Crystal record: YHF2 (P4/mmm)

YHF2 was built from ScHF2 (Amm2; itself made from ScF3 by substitution) by replacing Sc by Y.

PBE: plane-wave DFT (Quantum ESPRESSO), gave the structure
G0W0@LDA: many-body GW (ABINIT), at the PBE geometry
SevenNet-0: machine-learned potential, relaxed for itself
MS2: meta-GGA DFT (GPAW), relaxed for itself

Computing times, on virtual CPUs of a shared server
Method | k-points | One run
PBE (Quantum ESPRESSO) | 7×7×7 | 73 s on 1 CPU
MS2 (GPAW) | 7×7×7 | not given
PBE0 (VASP) | 4×4×4 | not given
G0W0@LDA (ABINIT) | 3×3×3 | not given
SevenNet-0 | n/a | under 1 s on 1 CPU
One run is the wall time to compute the 4-atom cell from scratch, at fixed geometry with those k-points, plus any analysis of its bands, orbitals and charges, which differs between methods.

The G0W0@LDA k-mesh misses a band edge, which was reached by a step of 0.89 eV along the PBE bands.

The crystal is tetragonal (P4/mmm). Its primitive cell in extended XYZ format, in Å:
4
Lattice="4.2846 0 0 0 3.0875 3.0875 0 -3.0875 3.0875" pbc="T T T"
H 2.142 0 0
F 0 -1.544 1.544
F 0 1.544 1.544
Y 0 0 0

Y has 4 F at 2.18 and 2 H at 2.14 Å.

Property | Method and value
Band gap (eV) | PBE gives 4.05, G0W0@LDA gives 7.78, MS2 gives 4.72
Formation energy (eV/atom) | PBE gives −2.854, SevenNet-0 gives −2.791, MS2 gives −2.822
Volume per atom (Å³) | PBE gives 20.42, SevenNet-0 gives 20.98, MS2 gives 20.03
Mean static permittivity | PBE gives 7.0
Bulk modulus (GPa) | PBE gives 56, SevenNet-0 gives 76
Harmonic-mean electron mass (m_e) | PBE gives 1.906
Mean electronic permittivity | PBE gives 2.32
Shear modulus (GPa) | PBE gives 25, SevenNet-0 gives 28

In PBE the gap is indirect; the conduction edge is mainly Y d.

At 0 K, PBE finds no imaginary vibration at the zone centre, though SevenNet-0 finds it unstable, with imaginary vibration in a supercell of 32 atoms (down to 76i cm⁻¹).